Computed properties of Sc2Al3AgSe8 (Imm2)

Sc2Al3AgSe8 was derived from Sc5AgSe8 (F-43m) by replacing 60% of the Sc by Al in an ordered pattern.

Structure relaxed by HSE06 in our DFT code. Relaxed separately: r2SCAN (our DFT code) and the machine-learned potential PET-MAD-S 1.6.

Computing times, on virtual CPUs of a shared Intel Xeon server
Method | k-points | One run
HSE06 (our DFT code) | 2×2×2 | 1.8 min on 1 CPU
r2SCAN (our DFT code) | 4×4×4 | 1.9 min on 2 CPUs
r2SCAN+D3(BJ)-ATM (our DFT code) | 4×4×4 | 2 min on 1 CPU
SCAN+rVV10 (VASP) | 4×4×4 | not given
B1WC (VASP) | 2×2×2 | not given
PET-MAD-S 1.6 | n/a | under 1 s on 1 CPU
One run is the wall time to compute the 14-atom cell from scratch, at fixed geometry with those k-points, plus any analysis of its bands, orbitals and charges, which differs between methods. Semilocal runs correct the energies, forces and stresses of HSE06 (our DFT code) and B1WC (VASP) for a coarse k-mesh, and a single run's time leaves them out.

The HSE06 k-mesh is coarse, which can put its gap about 0.05 eV off.

Property | HSE06 | r2SCAN | PET-MAD-S 1.6
Band gap (eV) | 1.13 | 0.79 | n/a
Formation energy (eV/atom) | −1.207 | −1.210 | −1.205
Volume per atom (Å³) | 23.27 | 23.28 | 23.23
Bulk modulus (GPa) | n/a | n/a | 66
Harmonic-mean electron mass (m_e) | n/a | 0.187 | n/a

In HSE06 the gap is direct. LDA in the program VASP disagrees on the band gap, giving 0.24 eV. Local-orbital rev-vdW-DF2 in the program CP2K disagrees on the band gap, giving 0.27 eV.

At 0 K, HSE06 finds no imaginary vibration at the zone centre. Its HSE06 energy of mixing from Sc5AgSe8 and Al5AgSe8 in the F-43m structure is +13 meV/atom.

The crystal is orthorhombic (Imm2). Its primitive cell in extended XYZ format, in Å:
14
Lattice="-0.0207 5.5367 5.4236 5.4029 0 5.4029 5.4236 5.5367 -0.0207" pbc="T T T"
Al 8.104 8.31 8.104
Al 6.827 4.026 6.827
Al 3.979 4.026 3.979
Sc 6.807 6.997 3.999
Sc 3.999 6.997 6.807
Se 4.067 6.831 4.067
Se 4.149 4.198 6.657
Se 6.739 6.831 6.739
Se 6.657 4.198 4.149
Se 3.998 1.559 3.998
Se 3.906 4.099 1.497
Se 1.405 1.559 1.405
Se 1.497 4.099 3.906
Ag 5.403 11.015 5.403